Cubic Li2HgSe from first principles

Li2HgSe was built from Cs2HgSe (Fm-3m) by replacing Cs by Li.

HSE06: hybrid DFT (VASP), gave the structure
r2SCAN: meta-GGA DFT (VASP), relaxed for itself
PET-MAD-S 1.6: machine-learned potential, relaxed for itself

Computing times, on virtual CPUs of a shared Intel Xeon server
Method | k-points | One run
HSE06 (VASP) | 5×5×5 | 7.9 min on 1 CPU
r2SCAN (VASP) | 8×8×8 | 74 s on 1 CPU
mBEEF (VASP) | 8×8×8 | 54 s on 1 CPU
M06-SX (VASP) | 4×4×4 | 2.5 min on 1 CPU
G0W0@HSE06 (VASP) | 4×4×4 | 9.2 min on 8 CPUs
evGW0@r2SCAN (VASP) | 4×4×4 | 9.8 min on 2 CPUs
PET-MAD-S 1.6 | n/a | under 1 s on 1 CPU
One run is the wall time to compute the 4-atom cell from scratch, at fixed geometry with those k-points, plus any analysis of its bands, orbitals and charges, which differs between methods. Semilocal runs correct the energies, forces and stresses of HSE06 (VASP) for a coarse k-mesh, and a single run's time leaves them out.

A machine-learned potential finds that this structure, once disturbed, distorts and gains at least 104 meV per atom. Spin-orbit coupling is left out of the properties listed below, though the crystal holds Hg.

{"space_group": "Fm-3m (No. 225)", "abc_angstrom": [6.763, 6.763, 6.763], "angles": [90, 90, 90], "sites": [["Se", "4b", 0, 0, 0.5], ["Li", "8c", 0.25, 0.25, 0.25], ["Hg", "4a", 0, 0, 0]]}

Property | HSE06 | r2SCAN | PET-MAD-S 1.6
Band gap (eV) | 0.19 | 0.31 | n/a
Formation energy (eV/atom) | −0.752 | −0.799 | −0.738
Volume per atom (Å³) | 19.34 | 19.24 | 19.41
Harmonic-mean electron mass (m_e) | n/a | 0.129 | n/a
Harmonic-mean hole mass (m_e) | n/a | 0.11 | n/a
Highest TO phonon at Γ (cm⁻¹) | n/a | n/a | 195

The HSE06 gap is so narrow that the bands may be crossed or inverted. The self-consistent evGW0@r2SCAN in the program VASP gives a band gap of 0.20 eV. Local-orbital vdW-DF in the program SIESTA disagrees on the highest TO phonon at Γ, giving 280 cm⁻¹. PBEsol in the program VASP disagrees on the highest TO phonon at Γ, giving 252 cm⁻¹.

At 0 K, PBEsol in the program VASP finds no imaginary vibration at the zone centre, though PET-MAD-S 1.6 finds it unstable against strain.